Relaxed structures: K2VCl3F

In K2VCl3F, the spins of the V atoms were started parallel, alternating in sign from one plane of V to the next, or absent. Indices refer to the conventional cell of the ordered crystal (Immm). The atoms, the lattice and the sizes of the moments relaxed in each state.

K2VCl3F (Immm), spins ferromagnetic, relaxed in r2SCAN (VASP):
{"group": "Immm", "cell": {"a": 4.153, "b": 4.955, "c": 15.928}, "sites": [["Cl", "2d", 0, 0.5, 0], ["Cl", "4i", 0, 0, 0.1584], ["F", "2b", 0, 0.5, 0.5], ["K", "4i", 0, 0, 0.3551], ["V", "2a", 0, 0, 0]]}

K2VCl3F (Immm), spins ferromagnetic, relaxed in PBEsol (Quantum ESPRESSO):
{"group": "Immm", "cell": {"a": 4.101, "b": 4.888, "c": 15.712}, "sites": [["Cl", "2d", 0, 0.5, 0], ["Cl", "4i", 0, 0, 0.1572], ["F", "2b", 0, 0.5, 0.5], ["K", "4i", 0, 0, 0.3552], ["V", "2a", 0, 0, 0]]}

K2VCl3F (Immm), spins ferromagnetic, relaxed in optB88-vdW (SIESTA):
{"group": "Immm", "cell": {"a": 4.128, "b": 4.918, "c": 15.804}, "sites": [["Cl", "2d", 0, 0.5, 0], ["Cl", "4i", 0, 0, 0.1596], ["F", "2b", 0, 0.5, 0.5], ["K", "4i", 0, 0, 0.3551], ["V", "2a", 0, 0, 0]]}

K2VCl3F (Immm), spins alternating (001) planes, relaxed in r2SCAN (VASP):
{"group": "Immm", "cell": {"a": 4.151, "b": 4.957, "c": 15.923}, "sites": [["Cl", "2d", 0, 0.5, 0], ["Cl", "4i", 0, 0, 0.1584], ["F", "2b", 0, 0.5, 0.5], ["K", "4i", 0, 0, 0.355], ["V", "2a", 0, 0, 0]]}

K2VCl3F (Immm), spins alternating (001) planes, relaxed in PBEsol (Quantum ESPRESSO):
{"group": "Immm", "cell": {"a": 4.095, "b": 4.894, "c": 15.713}, "sites": [["Cl", "2d", 0, 0.5, 0], ["Cl", "4i", 0, 0, 0.1572], ["F", "2b", 0, 0.5, 0.5], ["K", "4i", 0, 0, 0.3551], ["V", "2a", 0, 0, 0]]}

K2VCl3F (Immm), spins alternating (001) planes, relaxed in optB88-vdW (SIESTA):
{"group": "Immm", "cell": {"a": 4.127, "b": 4.919, "c": 15.807}, "sites": [["Cl", "2d", 0, 0.5, 0], ["Cl", "4i", 0, 0, 0.1596], ["F", "2b", 0, 0.5, 0.5], ["K", "4i", 0, 0, 0.355], ["V", "2a", 0, 0, 0]]}

K2VCl3F (started in Immm), spins alternating (110) planes, relaxed in r2SCAN (VASP):
{"group": "C2/m", "cell": {"a": 6.444, "b": 15.944, "c": 4.145, "beta": 130.01}, "sites": [["Cl", "2d", 0, 0.5, 0.5], ["Cl", "4g", 0, 0.1584, 0], ["F", "2c", 0, 0, 0.5], ["K", "4g", 0, 0.355, 0], ["V", "2a", 0, 0, 0]]}

K2VCl3F (Immm), spins alternating (110) planes, relaxed in PBEsol (Quantum ESPRESSO):
{"group": "Immm", "cell": {"a": 4.105, "b": 4.836, "c": 15.731}, "sites": [["Cl", "2d", 0, 0.5, 0], ["Cl", "4i", 0, 0, 0.1574], ["F", "2b", 0, 0.5, 0.5], ["K", "4i", 0, 0, 0.3554], ["V", "2a", 0, 0, 0]]}

K2VCl3F (started in Immm), spins alternating (110) planes, relaxed in optB88-vdW (SIESTA):
{"group": "C2/m", "cell": {"a": 6.393, "b": 15.822, "c": 6.393, "beta": 99.63}, "sites": [["Cl", "4g", 0, 0.1597, 0], ["Cl", "4h", 0, 0.3403, 0.5], ["Cl", "4i", 0.25, 0.5, 0.25], ["F", "4i", 0.25, 0, 0.25], ["K", "4g", 0, 0.3551, 0], ["K", "4h", 0, 0.1449, 0.5], ["V", "2a", 0, 0, 0], ["V", "2d", 0, 0.5, 0.5]]}

K2VCl3F (Immm), no spin, relaxed in r2SCAN (VASP):
{"group": "Immm", "cell": {"a": 4.005, "b": 4.831, "c": 16.06}, "sites": [["Cl", "2d", 0, 0.5, 0], ["Cl", "4i", 0, 0, 0.1573], ["F", "2b", 0, 0.5, 0.5], ["K", "4i", 0, 0, 0.3531], ["V", "2a", 0, 0, 0]]}

K2VCl3F (Immm), no spin, relaxed in PBEsol (Quantum ESPRESSO):
{"group": "Immm", "cell": {"a": 3.998, "b": 4.715, "c": 15.853}, "sites": [["Cl", "2d", 0, 0.5, 0], ["Cl", "4i", 0, 0, 0.1565], ["F", "2b", 0, 0.5, 0.5], ["K", "4i", 0, 0, 0.354], ["V", "2a", 0, 0, 0]]}

K2VCl3F (Immm), no spin, relaxed in optB88-vdW (SIESTA):
{"group": "Immm", "cell": {"a": 4.033, "b": 4.794, "c": 15.909}, "sites": [["Cl", "2d", 0, 0.5, 0], ["Cl", "4i", 0, 0, 0.159], ["F", "2b", 0, 0.5, 0.5], ["K", "4i", 0, 0, 0.3539], ["V", "2a", 0, 0, 0]]}
